Relaxed structures: AsSBr

Sheets with different numbers of (100) layers were taken from layered AsSBr, stacked as in the bulk. Indices refer to the conventional cell of the ordered crystal (P21/m). Each sheet stands free in vacuum, and its atoms and in-plane lattice relaxed.

AsSBr (P21/m), relaxed in r2SCAN+D3(BJ)-ATM (our DFT code):
{"group": "P2_1/m", "cell": {"a": 6.308, "b": 3.718, "c": 6.595, "beta": 90.91}, "sites": [["As", "2e", 0.4928, 0.25, 0.2163], ["Br", "2e", 0.2202, 0.75, 0.3829], ["S", "2e", 0.2853, 0.25, 0.9256]]}

A sheet of AsSBr (P21/m), 1 layer, relaxed in HSE06+D3 (VASP):
6
Lattice="3.7108 0 0 0 6.5066 0 0 0 16.4796" pbc="T T F"
Br 0.928 2.383 6.395
S 2.783 5.902 6.932
As 2.783 1.334 8.128
As 0.928 4.993 8.351
S 0.928 0.425 9.548
Br 2.783 3.944 10.084

A sheet of AsSBr (P21/m), 1 layer, relaxed in rVV10 (our DFT code):
6
Lattice="3.7678 0 0 0 6.539 0 0 0 16.4796" pbc="T T F"
Br 0.942 2.542 6.401
S 2.826 5.925 6.867
As 2.826 1.369 8.194
As 0.942 4.989 8.285
S 0.942 0.434 9.613
Br 2.826 3.817 10.078

A sheet of AsSBr (P21/m), 1 layer, relaxed in r2SCAN+D3(BJ) (our DFT code):
6
Lattice="3.7175 0 0 0 6.38 0 0 0 16.4796" pbc="T T F"
Br 0.929 2.383 6.344
S 2.788 5.755 6.921
As 2.788 1.338 8.122
As 0.929 4.865 8.357
S 0.929 0.449 9.559
Br 2.788 3.821 10.135

A sheet of AsSBr (P21/m), 1 layer, relaxed in r2SCAN+D3(BJ)-ATM (our DFT code):
6
Lattice="3.719 0 0 0 6.3908 0 0 0 16.4796" pbc="T T F"
Br 0.93 2.388 6.35
S 2.789 5.768 6.92
As 2.789 1.339 8.125
As 0.93 4.876 8.355
S 0.93 0.447 9.559
Br 2.789 3.826 10.129

A sheet of AsSBr (P21/m), 2 layers, relaxed in HSE06+D3 (VASP):
12
Lattice="3.7095 0 0 0 6.5843 0 0 0 22.6271" pbc="T T F"
Br 0.927 2.374 6.27
S 2.782 5.968 6.749
As 2.782 1.297 7.986
As 0.927 5.03 8.149
S 0.927 0.358 9.39
Br 2.782 3.953 9.858
Br 0.927 2.268 12.769
S 2.782 5.863 13.238
As 2.782 1.19 14.478
As 0.927 4.924 14.641
S 0.927 0.253 15.878
Br 2.782 3.846 16.357

A sheet of AsSBr (P21/m), 2 layers, relaxed in rVV10 (our DFT code):
12
Lattice="3.7679 0 0 0 6.6017 0 0 0 22.6271" pbc="T T F"
Br 0.942 2.589 6.373
S 2.826 6.04 6.791
As 2.826 1.397 8.154
As 0.942 5.081 8.195
S 0.942 0.436 9.567
Br 2.826 3.893 9.966
Br 0.942 2.344 12.661
S 2.826 5.801 13.06
As 2.826 1.156 14.432
As 0.942 4.841 14.473
S 0.942 0.198 15.836
Br 2.826 3.648 16.254

A sheet of AsSBr (P21/m), 2 layers, relaxed in r2SCAN+D3(BJ) (our DFT code):
12
Lattice="3.7136 0 0 0 6.4698 0 0 0 22.6271" pbc="T T F"
Br 0.928 2.416 6.262
S 2.785 5.865 6.767
As 2.785 1.33 8.02
As 0.928 4.946 8.182
S 0.928 0.408 9.442
Br 2.785 3.857 9.93
Br 0.928 2.255 12.697
S 2.785 5.705 13.185
As 2.785 1.167 14.445
As 0.928 4.783 14.607
S 0.928 0.248 15.86
Br 2.785 3.696 16.365

A sheet of AsSBr (P21/m), 2 layers, relaxed in r2SCAN+D3(BJ)-ATM (our DFT code):
12
Lattice="3.7168 0 0 0 6.4765 0 0 0 22.6271" pbc="T T F"
Br 0.929 2.408 6.249
S 2.788 5.861 6.753
As 2.788 1.32 8.004
As 0.929 4.942 8.169
S 0.929 0.398 9.426
Br 2.788 3.854 9.916
Br 0.929 2.265 12.711
S 2.788 5.721 13.201
As 2.788 1.177 14.458
As 0.929 4.799 14.623
S 0.929 0.258 15.874
Br 2.788 3.711 16.378

A sheet of AsSBr (P21/m), 3 layers, relaxed in HSE06+D3 (VASP):
18
Lattice="3.7095 0 0 0 6.6332 0 0 0 28.7746" pbc="T T F"
Br 0.927 2.373 6.196
S 2.782 6.014 6.656
As 2.782 1.287 7.903
As 0.927 5.065 8.051
S 0.927 0.335 9.301
Br 2.782 3.975 9.75
Br 0.927 2.247 12.634
S 2.782 5.895 13.058
As 2.782 1.15 14.332
As 0.927 4.934 14.442
S 0.927 0.189 15.717
Br 2.782 3.837 16.141
Br 0.927 2.109 19.025
S 2.782 5.749 19.473
As 2.782 1.019 20.723
As 0.927 4.797 20.872
S 0.927 0.07 22.119
Br 2.782 3.711 22.579

A sheet of AsSBr (P21/m), 3 layers, relaxed in rVV10 (our DFT code):
18
Lattice="3.7692 0 0 0 6.6283 0 0 0 28.7746" pbc="T T F"
Br 0.942 2.61 6.361
S 2.827 6.082 6.769
As 2.827 1.41 8.135
As 0.942 5.119 8.171
S 0.942 0.443 9.547
Br 2.827 3.922 9.935
Br 0.942 2.375 12.622
S 2.827 5.877 12.986
As 2.827 1.18 14.389
As 0.942 4.9 14.386
S 0.942 0.203 15.789
Br 2.827 3.705 16.152
Br 0.942 2.157 18.84
S 2.827 5.636 19.228
As 2.827 0.961 20.604
As 0.942 4.67 20.64
S 0.942 6.626 22.006
Br 2.827 3.47 22.414

A sheet of AsSBr (P21/m), 3 layers, relaxed in r2SCAN+D3(BJ) (our DFT code):
18
Lattice="3.7126 0 0 0 6.4988 0 0 0 28.7746" pbc="T T F"
Br 0.928 2.397 6.186
S 2.784 5.869 6.676
As 2.784 1.3 7.937
As 0.928 4.942 8.089
S 0.928 0.37 9.357
Br 2.784 3.844 9.829
Br 0.928 2.259 12.591
S 2.784 5.744 13.037
As 2.784 1.155 14.331
As 0.928 4.806 14.444
S 0.928 0.217 15.738
Br 2.784 3.702 16.184
Br 0.928 2.117 18.946
S 2.784 5.591 19.418
As 2.784 1.018 20.686
As 0.928 4.661 20.838
S 0.928 0.092 22.099
Br 2.784 3.564 22.588

A sheet of AsSBr (P21/m), 3 layers, relaxed in r2SCAN+D3(BJ)-ATM (our DFT code):
18
Lattice="3.7168 0 0 0 6.514 0 0 0 28.7746" pbc="T T F"
Br 0.929 2.39 6.168
S 2.788 5.875 6.653
As 2.788 1.29 7.914
As 0.929 4.947 8.065
S 0.929 0.359 9.333
Br 2.788 3.846 9.802
Br 0.929 2.26 12.591
S 2.788 5.758 13.038
As 2.788 1.155 14.329
As 0.929 4.82 14.446
S 0.929 0.217 15.736
Br 2.788 3.714 16.184
Br 0.929 2.129 18.972
S 2.788 5.616 19.442
As 2.788 1.028 20.709
As 0.929 4.685 20.86
S 0.929 0.1 22.121
Br 2.788 3.585 22.607
